Relaxed structures: Rb2PtS2

One point defect at a time was put into Rb2PtS2: Pt vacancy; S-on-Pt antisite. The perfect cell has 35 atoms. Its lattice was held, and the atoms relaxed.

Rb2PtS2 (Immm), relaxed in PBE (VASP):
{"group": "Immm", "cell": {"a": 3.686, "b": 7.372, "c": 10.019}, "sites": [["Pt", "2a", 0, 0, 0], ["Rb", "4j", 0, 0.5, 0.1923], ["S", "4h", 0, 0.2934, 0.5]]}

A neutral Pt vacancy in Rb2PtS2 (Immm), 35-atom cell, spin-polarized, relaxed in PBE (VASP):
{"group": "C2/m", "cell": {"a": 19.851, "b": 10.019, "c": 10.426, "beta": 113.2}, "sites": [["Pt", "4i", 0.071, 0.5, 0.4291], ["Pt", "4i", 0.1458, 0, 0.8585], ["Pt", "4i", 0.2113, 0.5, 0.2841], ["Rb", "4h", 0, 0.1926, 0.5], ["Rb", "8j", 0.0718, 0.2934, 0.9343], ["Rb", "8j", 0.1411, 0.1863, 0.3498], ["Rb", "8j", 0.2082, 0.3066, 0.7804], ["S", "4i", 0.0178, 0, 0.7597], ["S", "4i", 0.0583, 0.5, 0.6477], ["S", "4i", 0.0807, 0.5, 0.2087], ["S", "4i", 0.1509, 0, 0.0859], ["S", "4i", 0.1593, 0, 0.6377], ["S", "4i", 0.2002, 0.5, 0.5026], ["S", "4i", 0.223, 0.5, 0.0675]]}

A neutral S-on-Pt antisite in Rb2PtS2 (Immm), 35-atom cell, relaxed in PBE (VASP):
{"group": "C2/m", "cell": {"a": 19.851, "b": 10.019, "c": 10.426, "beta": 113.2}, "sites": [["Pt", "4i", 0.0716, 0.5, 0.429], ["Pt", "4i", 0.1434, 0, 0.8578], ["Pt", "4i", 0.214, 0.5, 0.285], ["Rb", "4h", 0, 0.1943, 0.5], ["Rb", "8j", 0.0708, 0.3027, 0.9304], ["Rb", "8j", 0.1439, 0.1924, 0.359], ["Rb", "8j", 0.2121, 0.3071, 0.7841], ["S", "2a", 0, 0, 0], ["S", "4i", 0.0129, 0, 0.7708], ["S", "4i", 0.0587, 0.5, 0.6481], ["S", "4i", 0.0835, 0.5, 0.2095], ["S", "4i", 0.1369, 0, 0.081], ["S", "4i", 0.1556, 0, 0.6388], ["S", "4i", 0.202, 0.5, 0.5045], ["S", "4i", 0.2261, 0.5, 0.066]]}
